NiCu8Sn3 (I-4m2)

The starting structure is that of Cu3Sn (Fm-3m), with 1/9 of the Cu replaced by Ni in one ordered arrangement.

How was it computed?
The geometry is from PBEsol (VASP, 500 eV cutoff) under symmetry constraints.

Computing times, on virtual CPUs of a shared server
Method | k-points | One run
PBEsol (VASP) | 7×7×7 | 2.7 min on 8 CPUs
r2SCAN (VASP) | 7×7×7 | 7.6 min on 8 CPUs
One run is the wall time to compute the 12-atom cell from scratch, at fixed geometry with those k-points, plus any analysis of its bands, orbitals and charges, which differs between methods.

A machine-learned potential finds that this structure, once disturbed, distorts and gains at least 44 meV per atom. The density of states is a broadened average over interpolated bands, and can be 20% or more from the value at the Fermi level itself. The properties listed below are for a state with no moment on Ni.

Where are the atoms?
The crystal is tetragonal (I-4m2). Its primitive cell in POSCAR format:
NiCu8Sn3
1.0
0 -4.2488 0
-4.2488 0 0
2.1244 -2.1244 -9.1048
Ni Cu Sn
1 8 3
Direct
0.25 0.25 0.5
0.8326 0.1674 0.3349
0.75 0.75 0.5
0.916 0.584 0.168
0.1674 0.8326 0.6651
0.0852 0.4148 0.8295
0.5 0.5 0
0.4148 0.0852 0.1705
0.584 0.916 0.832
0 0 0
0.3304 0.6696 0.3392
0.6696 0.3304 0.6608

What does the calculation predict?
Property | PBEsol
Formation energy (eV/atom) | −0.004
Volume per atom (Å³) | 13.70
Density of states within 0.4 eV of E_F (states/eV per atom) | 0.26

It has no band gap in PBEsol. Local-orbital PBE in the program CP2K disagrees on the volume per atom, giving 14.82 Å³. The machine-learned potential SevenNet-0 has no result, as it relaxes the parent to another structure.